Relaxed structures from a DFT study of Li on Be's site in BeO (P63mc)

They can include metastable forms and reference structures, such as a clean host or a free molecule. Learned potentials proposed many of the starting structures, and made any amorphous part.

A periodic cell (Be51LiO52, charge -1), relaxed in DD-RSH-CAM:
104
Lattice="6.7271 6.991 0 -2.6908 9.3213 0 4.0363 2.3303 8.741" pbc="T T T"
O -0.001 6.212 1.65
O 1.346 3.887 1.654
O 4.033 3.881 1.652
O 2.69 6.215 1.652
O 5.376 6.213 1.654
O -1.345 8.543 1.652
O 1.344 8.543 1.653
O 4.034 8.547 1.651
O 0.002 10.873 1.654
O 2.696 10.877 1.65
O 5.38 10.879 1.651
O 4.032 13.209 1.651
O 6.726 8.544 1.813
Be 2.683 3.102 2.179
Be 1.344 5.433 2.179
Be 4.038 5.438 2.182
Be -0.005 7.769 2.176
Be 2.697 7.771 2.178
Be 5.397 7.778 2.197
Be -1.364 10.108 2.196
Be 1.343 10.1 2.175
Be 4.045 10.095 2.178
Be 6.726 10.078 2.195
Be 2.688 12.43 2.181
Be 5.38 12.424 2.176
Be 4.034 14.769 2.175
O 2.691 3.107 3.837
O 1.343 5.442 3.832
O 4.036 5.431 3.837
O 0 7.767 3.833
O 2.685 7.769 3.833
O 1.345 10.096 3.827
O 4.035 10.099 3.836
O 2.691 12.428 3.832
O 5.378 12.432 3.83
O 4.037 14.759 3.83
O 5.368 7.76 3.864
O 8.087 7.756 3.861
O 6.725 10.115 3.862
Be 1.342 3.887 4.374
Be 4.034 3.881 4.391
Be 2.69 6.214 4.365
Be 5.381 6.214 4.375
Be 1.343 8.547 4.365
Be 4.035 8.542 4.369
Be 6.729 8.545 4.359
Be -0.001 10.873 4.376
Be 2.687 10.873 4.367
Be 5.381 10.878 4.371
Be 4.035 13.209 4.37
Be 6.724 13.205 4.364
Be 5.381 15.534 4.375
O 4.036 3.885 6.04
O 2.677 6.227 6.001
O 5.393 6.219 6.011
O 1.341 8.543 6.014
O 4.032 8.544 6.017
O 6.726 8.546 6.021
O 9.418 8.53 6.011
O 2.691 10.858 6.003
O 5.375 10.878 6.019
O 8.061 10.886 6.009
O 4.05 13.21 6.006
O 6.731 13.209 6.013
O 5.384 15.529 6.022
Be 2.671 3.096 6.577
Be 4.033 5.461 6.576
Be 2.687 7.771 6.56
Be 5.382 7.768 6.558
Be 8.07 7.764 6.556
Be 1.344 10.101 6.556
Be 4.034 10.095 6.56
Be 6.725 10.099 6.556
Be 2.709 12.416 6.574
Be 5.386 12.431 6.556
Be 8.077 12.429 6.556
Be 4.033 14.755 6.555
Be 6.727 14.758 6.559
O 2.835 12.346 8.15
O 6.722 5.427 8.202
O 4.036 5.6 8.152
O 8.053 7.737 8.204
O 2.672 7.799 8.206
O 5.395 7.79 8.205
O 9.275 10.016 8.152
O 4.049 10.076 8.204
O 6.699 10.098 8.203
O 5.417 12.428 8.202
O 8.082 12.43 8.203
O 6.725 14.759 8.209
O 8.066 17.097 8.203
Li 4.036 3.883 8.725
Be 5.362 6.224 8.726
Be 4.038 8.544 8.732
Be 6.727 8.548 8.733
Be 9.392 8.555 8.726
Be 2.709 10.886 8.725
Be 5.379 10.874 8.735
Be 8.071 10.852 8.724
Be 4.039 13.18 8.726
Be 6.743 13.2 8.735
Be 9.439 13.22 8.724
Be 5.366 15.524 8.736
Be 8.067 15.552 8.735

A periodic cell (Be51LiO52, net moment 1 μB), relaxed in DD-RSH-CAM:
104
Lattice="6.7271 6.991 0 -2.6908 9.3213 0 4.0363 2.3303 8.741" pbc="T T T"
Li 0.002 1.387 0.03
Be 1.457 3.93 0.048
Be 0.001 6.214 0.003
Be 2.688 10.868 -0.001
Be 5.273 10.932 0.047
O 4.039 3.878 1.649
O -0.002 6.208 1.649
O 2.691 6.212 1.647
O 5.378 6.216 1.647
O -1.347 8.546 1.645
O 1.34 8.542 1.647
O 4.03 8.543 1.65
O 2.692 10.873 1.65
O 4.034 13.207 1.644
O 1.356 3.883 1.651
O 0.003 10.872 1.653
O 5.373 10.878 1.65
O 6.727 8.556 1.795
Be 2.7 3.092 2.192
Be 1.345 5.441 2.186
Be 4.041 5.435 2.176
Be -0.007 7.772 2.178
Be 2.69 7.772 2.176
Be 5.392 7.78 2.197
Be -1.358 10.106 2.201
Be 1.34 10.094 2.181
Be 4.028 10.086 2.189
Be 6.726 10.078 2.215
Be 2.693 12.425 2.184
Be 5.378 12.435 2.19
Be 4.037 14.768 2.171
O 2.691 3.103 3.839
O 1.344 5.44 3.825
O 4.034 5.431 3.837
O 0 7.763 3.832
O 2.687 7.766 3.827
O 1.347 10.092 3.83
O 4.038 10.091 3.833
O 2.689 12.425 3.835
O 5.381 12.429 3.831
O 4.037 14.76 3.825
O 5.367 7.76 3.853
O 8.082 7.757 3.857
O 6.725 10.115 3.857
Be 2.68 6.219 4.343
Be 5.39 6.216 4.346
Be 1.342 3.887 4.372
Be 4.035 3.869 4.365
Be 1.342 8.543 4.361
Be 4.033 8.539 4.369
Be 6.727 8.543 4.358
Be 0 10.864 4.372
Be 2.691 10.866 4.364
Be 5.378 10.877 4.375
Be 4.037 13.207 4.361
Be 6.725 13.205 4.365
Be 5.383 15.532 4.367
O 4.036 3.885 6.041
O 2.688 6.217 5.995
O 5.388 6.21 5.999
O 1.341 8.541 6.015
O 4.032 8.535 6.023
O 6.726 8.543 6.02
O 9.416 8.531 6.008
O 2.689 10.86 6.002
O 5.373 10.874 6.021
O 8.06 10.882 6.008
O 4.05 13.209 6
O 6.731 13.204 6.016
O 5.381 15.526 6.019
Be 4.037 5.441 6.401
Be 2.681 7.774 6.537
Be 5.388 7.769 6.535
Be 8.068 12.423 6.542
Be 4.043 14.746 6.544
Be 2.656 3.086 6.569
Be 8.072 7.758 6.55
Be 1.342 10.1 6.551
Be 4.031 10.092 6.552
Be 6.719 10.098 6.551
Be 2.726 12.406 6.565
Be 5.385 12.426 6.552
Be 6.726 14.755 6.551
O 4.036 5.684 8.123
O 9.27 10.022 8.149
O 2.837 12.348 8.146
O 6.727 5.425 8.206
O 8.051 7.734 8.204
O 2.683 7.768 8.202
O 5.382 7.754 8.201
O 4.047 10.062 8.201
O 6.695 10.089 8.202
O 5.416 12.423 8.202
O 8.079 12.428 8.202
O 6.731 14.755 8.206
O 8.068 17.091 8.201
Be 9.387 8.545 8.722
Be 6.735 8.551 8.735
Be 8.056 10.844 8.73
Be 2.717 10.873 8.722
Be 5.375 10.867 8.734
Be 4.052 13.167 8.732
Be 5.389 15.522 8.738
Be 8.058 15.557 8.737

A periodic cell (Be51LiO52, charge +1, net moment 2 μB), relaxed in DD-RSH-CAM:
104
Lattice="6.7271 6.991 0 -2.6908 9.3213 0 4.0363 2.3303 8.741" pbc="T T T"
Be 1.475 3.946 0.04
Be 0 6.218 -0.001
Be 5.261 10.953 0.036
O 1.35 3.881 1.65
O -0.001 6.208 1.649
O 2.688 6.21 1.647
O 5.381 10.88 1.649
O 4.031 13.211 1.649
O 4.033 3.873 1.654
O 5.367 6.21 1.654
O -1.34 8.543 1.653
O 1.341 8.541 1.65
O 4.024 8.54 1.652
O 0.012 10.866 1.66
O 2.701 10.873 1.654
O 6.724 8.546 1.903
Be 2.709 3.093 2.203
Be 4.025 5.417 2.185
Be 1.349 5.458 2.191
Be 5.26 7.7 2.226
Be 0.006 7.758 2.185
Be 2.671 7.767 2.182
Be -1.225 10.027 2.232
Be 1.366 10.091 2.188
Be 4.024 10.09 2.199
Be 6.726 10.231 2.243
Be 2.691 12.426 2.191
Be 5.371 12.457 2.194
Be 4.034 14.76 2.182
O 2.693 3.105 3.845
O 1.343 5.438 3.826
O 4.035 5.431 3.843
O -0.001 7.764 3.833
O 2.686 7.771 3.829
O 5.375 7.766 3.837
O 8.078 7.761 3.842
O 1.345 10.096 3.834
O 4.036 10.096 3.836
O 6.727 10.105 3.84
O 2.688 12.427 3.842
O 5.379 12.426 3.832
O 4.039 14.758 3.828
Be 2.68 6.223 4.346
Be 1.357 3.894 4.381
Be 4.04 3.873 4.375
Be 5.393 6.203 4.353
Be 1.339 8.547 4.369
Be 6.729 8.542 4.389
Be 4.02 8.551 4.375
Be 0.013 10.876 4.384
Be 2.688 10.873 4.373
Be 5.364 10.883 4.384
Be 4.035 13.204 4.369
Be 6.724 13.205 4.37
Be 5.383 15.517 4.38
O 2.681 6.224 5.993
O 5.39 6.218 5.996
O 1.343 8.547 6.017
O 4.034 8.539 6.017
O 6.726 8.545 6.015
O 9.413 8.536 6.014
O 2.691 10.866 6.011
O 5.374 10.875 6.018
O 8.057 10.883 6.01
O 4.051 13.209 6.008
O 6.731 13.206 6.015
O 5.382 15.531 6.021
O 4.034 3.892 6.064
Be 4.033 5.46 6.389
Be 2.679 7.781 6.535
Be 5.384 7.774 6.535
Be 8.065 12.429 6.543
Be 4.046 14.749 6.544
Be 2.649 3.089 6.569
Be 8.072 7.759 6.556
Be 1.344 10.103 6.554
Be 4.033 10.094 6.555
Be 6.715 10.102 6.555
Be 2.733 12.408 6.566
Be 5.391 12.428 6.554
Be 6.73 14.757 6.552
O 4.036 5.716 8.118
O 6.729 5.426 8.208
O 8.053 7.737 8.207
O 2.679 7.779 8.201
O 5.383 7.76 8.199
O 9.273 10.032 8.172
O 4.046 10.067 8.204
O 6.695 10.094 8.203
O 2.837 12.358 8.169
O 5.416 12.425 8.205
O 8.078 12.433 8.207
O 6.731 14.758 8.207
O 8.068 17.1 8.206
Li 4.041 3.798 8.58
Be 9.386 8.54 8.721
Be 6.74 8.558 8.733
Be 2.718 10.868 8.72
Be 5.374 10.87 8.734
Be 8.042 10.852 8.724
Be 4.068 13.171 8.728
Be 6.722 13.204 8.74
Be 5.393 15.523 8.739
Be 8.052 15.564 8.738

A periodic cell (Be51LiO52, net moment 1 μB), relaxed in HSE06:
104
Lattice="6.7271 6.991 0 -2.6908 9.3213 0 4.0363 2.3303 8.741" pbc="T T T"
Li 0.109 1.615 0.017
Be 5.389 6.128 0.044
Be 2.688 6.213 0.009
Be 3.968 8.605 0.043
Be 2.698 10.886 0
Be 1.335 13.182 0.002
Be 4.037 13.211 0
O 4.034 3.881 1.648
O -0.002 6.212 1.647
O 1.342 8.544 1.644
O -0.003 10.871 1.65
O 2.691 10.88 1.65
O 4.033 13.207 1.65
O 1.342 3.881 1.651
O 2.693 6.216 1.653
O 5.379 6.205 1.658
O -1.345 8.539 1.651
O 4.028 8.552 1.656
O 5.377 10.88 1.653
O 6.711 8.535 1.789
Be 2.683 3.101 2.175
Be 1.339 5.433 2.178
Be 4.03 5.431 2.195
Be -0.004 7.766 2.183
Be 2.683 7.769 2.192
Be 5.389 7.774 2.214
Be -1.362 10.096 2.195
Be 1.342 10.099 2.179
Be 4.039 10.109 2.192
Be 6.717 10.085 2.195
Be 2.691 12.43 2.189
Be 5.381 12.427 2.185
Be 4.045 14.757 2.191
O 2.688 3.105 3.837
O 1.345 5.438 3.825
O 4.03 5.431 3.839
O 0 7.765 3.836
O 2.687 7.767 3.833
O 1.344 10.096 3.828
O 4.038 10.098 3.837
O 2.684 12.429 3.84
O 5.381 12.429 3.836
O 4.037 14.761 3.835
O 5.362 7.758 3.86
O 8.081 7.76 3.853
O 6.726 10.109 3.854
Be 1.337 3.892 4.355
Be 4.036 3.884 4.374
Be 2.684 6.216 4.369
Be 5.379 6.21 4.375
Be 1.343 8.545 4.366
Be 4.029 8.543 4.378
Be 6.724 8.543 4.357
Be 0.001 10.865 4.354
Be 2.69 10.869 4.365
Be 5.381 10.878 4.372
Be 4.037 13.206 4.364
Be 6.728 13.204 4.364
Be 5.383 15.533 4.37
O 4.033 3.882 6.046
O 2.678 6.225 6.008
O 5.393 6.218 6.011
O 1.338 8.548 6.016
O 4.035 8.542 6.024
O 6.731 8.548 6.02
O 9.418 8.538 6.008
O 2.69 10.862 6.005
O 5.376 10.878 6.023
O 8.066 10.882 6.008
O 4.048 13.21 6.003
O 6.726 13.208 6.016
O 5.383 15.531 6.021
Be 2.683 3.104 6.448
Be 8.069 7.76 6.536
Be 1.352 10.097 6.547
Be 6.719 10.1 6.535
Be 8.073 12.439 6.546
Be 4.034 5.473 6.566
Be 2.685 7.774 6.554
Be 5.384 7.768 6.553
Be 4.034 10.093 6.555
Be 2.721 12.411 6.566
Be 5.384 12.432 6.556
Be 4.033 14.753 6.554
Be 6.727 14.758 6.555
O 9.206 9.981 8.137
O 6.724 5.432 8.203
O 4.025 5.595 8.151
O 2.674 7.798 8.204
O 5.402 7.786 8.205
O 8.072 7.765 8.201
O 4.058 10.074 8.205
O 6.737 10.096 8.199
O 2.821 12.342 8.15
O 5.415 12.428 8.207
O 8.079 12.436 8.203
O 6.726 14.763 8.209
O 8.07 17.097 8.204
Be 5.369 6.229 8.73
Be 4.041 8.541 8.737
Be 2.719 10.876 8.734
Be 5.371 10.881 8.739
Be 4.046 13.182 8.729
Be 9.433 13.235 8.736
